Relaxed structures: Ag3In2

In Ag3In2, every Ag atom was replaced by Ni or Pd. Each began in the structure of Ag3In2, and the atoms and the lattice relaxed within its symmetry.

Ag3In2 (P-3m1), relaxed in PBEsol (VASP):
{"group": "P-3m1", "cell": {"a": 4.592, "c": 5.606}, "sites": [["Ag", "1a", 0, 0, 0], ["Ag", "2d", "1/3", "2/3", 0.151], ["In", "2d", "1/3", "2/3", 0.6503]]}

Ag3In2 (P-3m1), relaxed in AM05 (Quantum ESPRESSO):
{"group": "P-3m1", "cell": {"a": 4.592, "c": 5.591}, "sites": [["Ag", "1a", 0, 0, 0], ["Ag", "2d", "1/3", "2/3", 0.1515], ["In", "2d", "1/3", "2/3", 0.6508]]}

Ag3In2 (P-3m1), relaxed in MS0 (VASP):
{"group": "P-3m1", "cell": {"a": 4.615, "c": 5.603}, "sites": [["Ag", "1a", 0, 0, 0], ["Ag", "2d", "1/3", "2/3", 0.1527], ["In", "2d", "1/3", "2/3", 0.651]]}

Ag3In2 (P-3m1), relaxed in HSE06 (VASP):
{"group": "P-3m1", "cell": {"a": 4.663, "c": 5.689}, "sites": [["Ag", "1a", 0, 0, 0], ["Ag", "2d", "1/3", "2/3", 0.1501], ["In", "2d", "1/3", "2/3", 0.6498]]}

Ni3In2 (P-3m1), relaxed in PBEsol (VASP):
{"group": "P-3m1", "cell": {"a": 4.079, "c": 5.29}, "sites": [["In", "2d", "1/3", "2/3", 0.6637], ["Ni", "1a", 0, 0, 0], ["Ni", "2d", "1/3", "2/3", 0.1395]]}

Ni3In2 (P-3m1), relaxed in MS0 (VASP):
{"group": "P-3m1", "cell": {"a": 4.073, "c": 5.293}, "sites": [["In", "2d", "1/3", "2/3", 0.6633], ["Ni", "1a", 0, 0, 0], ["Ni", "2d", "1/3", "2/3", 0.1387]]}

Pd3In2 (P-3m1), unstable to distortion according to a learned potential, relaxed in PBEsol (VASP):
{"group": "P-3m1", "cell": {"a": 4.429, "c": 5.442}, "sites": [["In", "2d", "1/3", "2/3", 0.6739], ["Pd", "1a", 0, 0, 0], ["Pd", "2d", "1/3", "2/3", 0.1736]]}

Pd3In2 (P-3m1), unstable to distortion according to a learned potential, relaxed in AM05 (Quantum ESPRESSO):
{"group": "P-3m1", "cell": {"a": 4.43, "c": 5.425}, "sites": [["In", "2d", "1/3", "2/3", 0.6749], ["Pd", "1a", 0, 0, 0], ["Pd", "2d", "1/3", "2/3", 0.1747]]}

Pd3In2 (P-3m1), unstable to distortion according to a learned potential, relaxed in MS0 (VASP):
{"group": "P-3m1", "cell": {"a": 4.434, "c": 5.446}, "sites": [["In", "2d", "1/3", "2/3", 0.674], ["Pd", "1a", 0, 0, 0], ["Pd", "2d", "1/3", "2/3", 0.1741]]}

Pd3In2 (P-3m1), unstable to distortion according to a learned potential, relaxed in HSE06 (VASP):
{"group": "P-3m1", "cell": {"a": 4.494, "c": 5.45}, "sites": [["In", "2d", "1/3", "2/3", 0.6846], ["Pd", "1a", 0, 0, 0], ["Pd", "2d", "1/3", "2/3", 0.1842]]}

Ni3In2 (P-3m1), held on the lattice of Ag3In2, spin-polarized, relaxed in PBEsol (VASP):
{"group": "P-3m1", "cell": {"a": 4.592, "c": 5.606}, "sites": [["In", "2d", "1/3", "2/3", 0.6858], ["Ni", "1a", 0, 0, 0], ["Ni", "2d", "1/3", "2/3", 0.1444]]}

Ni3In2 (P-3m1), held on the lattice of Ag3In2, spin-polarized, relaxed in MS0 (VASP) (doubtful):
{"group": "P-3m1", "cell": {"a": 4.615, "c": 5.603}, "sites": [["In", "2d", "1/3", "2/3", 0.6772], ["Ni", "1a", 0, 0, 0], ["Ni", "2d", "1/3", "2/3", 0.1441]]}
